Relaxed structures: TaRuAu

Films of TaRuAu were cut with (100) or (110) faces. Each has the bulk's composition, and bare surfaces. The in-plane lattice was held at the bulk's, and all atoms relaxed.

TaRuAu (I4mm), relaxed in PBEsol:
{"group": "I4mm", "cell": {"a": 3.3, "c": 8.842}, "sites": [["Au", "2a", 0, 0, 0.321], ["Ru", "2a", 0, 0, 0.6373], ["Ta", "2a", 0, 0, 0.9989]]}

TaRuAu (I4mm), relaxed in r2SCAN+rVV10+SOC:
{"group": "I4mm", "cell": {"a": 3.303, "c": 8.847}, "sites": [["Au", "2a", 0, 0, 0.3214], ["Ru", "2a", 0, 0, 0.6378], ["Ta", "2a", 0, 0, 0.998]]}

The (100) surface of TaRuAu (I4mm), 13.2 Å film, relaxed in r2SCAN:
24
Lattice="8.9396 0 0 0 3.3102 0 0 0 24.5393" pbc="T T F"
Au 7.359 1.655 6.339
Ta 4.54 1.655 6.667
Ru 1.203 1.655 6.752
Ru 5.69 0 7.992
Ta 8.883 0 8.023
Au 2.902 0 8.103
Ru 1.219 1.655 9.805
Au 7.302 1.655 9.779
Ta 4.469 1.655 9.852
Au 2.875 0 11.443
Ta 8.929 0 11.375
Ru 5.676 0 11.464
Ru 1.206 1.655 13.076
Au 7.345 1.655 13.096
Ta 4.459 1.655 13.164
Ru 5.689 0 14.735
Ta 8.939 0 14.687
Au 2.832 0 14.76
Au 7.372 1.655 16.436
Ru 1.22 1.655 16.547
Ta 4.414 1.655 16.516
Ru 5.672 0 17.787
Ta 0.07 0 17.873
Au 2.889 0 18.201

The (100) surface of TaRuAu (I4mm), 13.2 Å film, relaxed in PBEsol:
24
Lattice="8.8423 0 0 0 3.2999 0 0 0 24.5393" pbc="T T F"
Au 7.283 1.65 6.374
Ta 4.442 1.65 6.677
Ru 1.234 1.65 6.763
Ru 5.631 0 7.987
Ta 8.792 0 8.036
Au 2.872 0 8.157
Ru 1.199 1.65 9.811
Au 7.216 1.65 9.772
Ta 4.429 1.65 9.861
Au 2.84 0 11.436
Ta 8.815 0 11.382
Ru 5.63 0 11.47
Ru 1.209 1.65 13.07
Au 7.261 1.65 13.103
Ta 4.393 1.65 13.157
Ta 0.007 0 14.678
Ru 5.62 0 14.728
Au 2.795 0 14.767
Au 7.293 1.65 16.382
Ta 4.371 1.65 16.503
Ru 1.21 1.65 16.552
Ru 5.656 0 17.776
Ta 0.021 0 17.863
Au 2.862 0 18.165

The (100) surface of TaRuAu (I4mm), 13.2 Å film, relaxed in r2SCAN+rVV10+SOC:
24
Lattice="8.8461 0 0 0 3.3031 0 0 0 24.5393" pbc="T T F"
Au 7.282 1.652 6.365
Ru 1.217 1.652 6.739
Ta 4.461 1.652 6.662
Ru 5.628 0 8.002
Ta 8.793 0 8.032
Au 2.87 0 8.127
Ru 1.214 1.652 9.808
Au 7.228 1.652 9.77
Ta 4.414 1.652 9.852
Au 2.847 0 11.443
Ta 8.82 0 11.384
Ru 5.635 0 11.464
Ru 1.212 1.652 13.075
Au 7.27 1.652 13.096
Ta 4.397 1.652 13.155
Ru 5.637 0 14.732
Ta 8.837 0 14.688
Au 2.805 0 14.769
Au 7.293 1.652 16.413
Ru 1.205 1.652 16.537
Ta 4.37 1.652 16.507
Ru 5.64 0 17.8
Ta 0.038 0 17.878
Au 2.859 0 18.174

The (110) surface of TaRuAu (I4mm), 11.7 Å film, relaxed in r2SCAN:
15
Lattice="5.0456 0.0102 0 -2.18 4.1427 0 0 0 22.3251" pbc="T T F"
Au 1.382 0.727 6.323
Ta 3.939 2.073 6.558
Ru 1.773 3.578 6.685
Ta 0.024 0.013 8.797
Ru 2.889 1.52 8.757
Au 0.324 2.815 8.866
Au 1.445 0.761 11.163
Ta -1.083 2.075 11.163
Ru 1.818 3.602 11.163
Ta 0.024 0.013 13.528
Au 0.324 2.815 13.459
Ru 2.889 1.52 13.569
Ru 1.773 3.578 15.641
Ta 3.939 2.073 15.767
Au 1.382 0.727 16.003

The (110) surface of TaRuAu (I4mm), 11.7 Å film, relaxed in PBEsol:
15
Lattice="4.9991 -0.0061 0 -2.1732 4.1298 0 0 0 22.3251" pbc="T T F"
Au 1.367 0.72 6.344
Ta 3.907 2.056 6.563
Ru 1.729 3.547 6.703
Ta 0.035 0.019 8.807
Ru 2.847 1.498 8.752
Au 0.313 2.801 8.883
Au 1.435 0.755 11.163
Ta -1.078 2.07 11.163
Ru 1.786 3.577 11.163
Au 0.313 2.801 13.443
Ta 0.035 0.019 13.518
Ru 2.847 1.498 13.573
Ru 1.729 3.547 15.622
Ta 3.907 2.056 15.762
Au 1.367 0.72 15.981

The (110) surface of TaRuAu (I4mm), 11.7 Å film, relaxed in r2SCAN+rVV10+SOC:
15
Lattice="5.0019 -0.0072 0 -2.1753 4.1339 0 0 0 22.3251" pbc="T T F"
Au 1.37 0.721 6.339
Ta -1.087 2.067 6.555
Ru 1.733 3.551 6.688
Ta 0.034 0.018 8.804
Ru 2.848 1.498 8.761
Au 0.309 2.802 8.872
Au 1.429 0.752 11.163
Ta -1.074 2.074 11.163
Ru 1.779 3.576 11.163
Ta 0.034 0.018 13.521
Au 0.309 2.802 13.453
Ru 2.848 1.498 13.565
Ru 1.733 3.551 15.637
Ta -1.087 2.067 15.77
Au 1.37 0.721 15.986
